Relaxed structures: SiPBr

In SiPBr, one Br atom in 10 was replaced by S or Te. All runs used one cell of 30 atoms, in which the atoms and the lattice relaxed.

S substituting for Br in SiPBr (Ima2), 1 in 10, spin-polarized, relaxed in PBE+D3(BJ) (GPAW):
30
Lattice="-5.6319 7.3488 3.0265 -5.504 -7.3824 -2.6949 5.3023 -2.4426 8.4272" pbc="T T T"
Si -3.03 -4.883 0.101
Si -8.314 -2.403 0.18
P -4.141 -6.135 1.465
P -4.132 -1.222 1.475
Br -1.435 -3.758 1.589
Br -1.363 1.093 1.556
Br -6.934 -3.661 1.746
Br -6.939 1.346 1.745
Si -3.098 -0.029 2.945
Si -3.182 -4.951 2.982
P 1.332 -3.657 4.17
P -4.106 6.112 4.233
P -4.191 1.207 4.332
Br -1.454 -6.101 4.401
Br -1.473 -1.155 4.434
P -4.155 -3.727 4.454
Br -7.063 -1.351 4.564
Si 2.387 -2.445 5.611
Si -3.179 0.011 5.816
Si -3.231 4.877 5.754
Si -2.925 -4.849 5.88
P 1.29 -1.24 7.027
P 1.243 -6.12 7.06
P -4.271 -1.212 7.214
S -1.651 -3.804 7.285
Br -1.554 1.154 7.289
Si 2.272 -2.471 8.49
Si -3.289 0.015 8.687
P 1.473 1.137 9.906
Br -1.623 3.74 10.117

Te substituting for Br in SiPBr (Ima2), 1 in 10, spin-polarized, relaxed in PBE+D3(BJ) (GPAW):
30
Lattice="-5.7372 7.1473 3.1224 -5.6127 -7.2365 -2.6579 5.2915 -2.3552 8.4399" pbc="T T T"
Si -3.171 -4.776 0.137
Si -8.741 -2.355 0.311
P -4.274 -6.012 1.49
Br -1.522 -3.678 1.529
P -4.203 -1.195 1.454
Br -1.48 1.14 1.685
Br -7.183 -3.592 1.932
Br -7.039 1.17 1.884
Si -3.261 -4.867 3.032
Si -3.241 -0.015 2.969
P 1.35 -3.569 4.229
Br -1.577 -5.916 4.386
P -4.417 -3.652 4.359
P -4.355 5.945 4.439
Br -1.493 -1.206 4.466
P -4.313 1.068 4.502
Br -7.244 -1.331 4.788
Si 2.381 -2.312 5.638
Si -3.137 -0.147 5.835
Si -3.322 4.74 5.87
Si -3.34 -4.691 5.95
P 1.186 -6.05 6.942
P 1.285 -1.095 7.052
P -4.046 -1.522 7.304
Te -1.65 -3.414 7.422
Br -1.638 1.058 7.398
Si 2.25 -2.331 8.522
Si -3.275 -0.13 8.839
P 1.152 1.271 9.95
Br -1.748 3.692 10.349
